Monoclinic MgCd2BeS4 from first principles

This crystal was modelled from MgCd2HgS4 (Pm; itself made from CdS by substitution) by replacing Hg by Be.

Method
Our DFT code relaxed the cell in r2SCAN, with our DFT code's soft PAW datasets, plane waves to 500 eV, Gaussian smearing of 0.02 eV. That geometry also served for the hybrid HSE06 (VASP). A copy was also relaxed with PBEsol (our DFT code).

Computing times, on virtual CPUs of a shared Intel Xeon server
Method | k-points | One run
r2SCAN (our DFT code) | 4×6×3 | 1.8 min on 1 CPU
PBEsol (our DFT code) | 4×6×3 | 38 s on 1 CPU
HSE06 (VASP) | 2×3×2 | not given
RS-DDH (VASP) | 2×3×2 | not given
HSE06+BSE (VASP) | 4×7×4 | not given
One run is the wall time to compute the 8-atom cell from scratch, at fixed geometry with those k-points, plus any analysis of its bands, orbitals and charges, which differs between methods. One run of RS-DDH (VASP) leaves out the run for its permittivity. The time of a method with +BSE in its name includes its semilocal bands and screening, but not the run whose gap it borrows.

The formation energy's elemental references include the S8 molecule.

Properties
Band gap (eV): r2SCAN gives 2.47, HSE06 gives 3.05, PBEsol gives 1.90
Formation energy (eV/atom): r2SCAN gives −1.062, PBEsol gives −0.886
Volume per atom (Å³): r2SCAN gives 21.71, PBEsol gives 21.24
Mean static permittivity: r2SCAN gives 8.6, PBEsol gives 8.7
Bulk modulus (GPa): PBEsol gives 64
Harmonic-mean electron mass (m_e): r2SCAN gives 0.232, PBEsol gives 0.203

In r2SCAN the gap is direct; the valence edge is mainly S p; the conduction edge is mainly Cd s and S s. Excitons were added by the Bethe-Salpeter equation (HSE06+BSE, in VASP), on r2SCAN bands moved rigidly to the gap of HSE06. The equation's k-mesh and limited bands can put its refractive index 5% off, or 10% near the absorption edge. HSE06's gap is often 1 to 3 eV too narrow in a wide-gap crystal, and about 1 eV in a thin film, which puts the excitons too low by as much, and an index up to 15% too high. In HSE06+BSE, the mean refractive index at 589 nm is 2.54.

Stability
At 0 K, r2SCAN finds no imaginary vibration at the zone centre.

Structure
data_MgCd2BeS4
_symmetry_space_group_name_H-M 'Pm'
_symmetry_Int_Tables_number 6
_cell_length_a 6.476
_cell_length_b 3.91
_cell_length_c 6.859
_cell_angle_alpha 90
_cell_angle_beta 90.03
_cell_angle_gamma 90
loop_
_atom_site_label
_atom_site_fract_x
_atom_site_fract_y
_atom_site_fract_z
Mg1 0.5016 0 0.6664
S1 0.1746 0.5 0.1703
S2 0.6 0 0.3074
S3 0.1273 0 0.6613
S4 0.6057 0.5 0.8652
Cd1 0.9893 0 0.3207
Cd2 0.9949 0.5 0.8479
Be1 0.4986 0.5 0.1608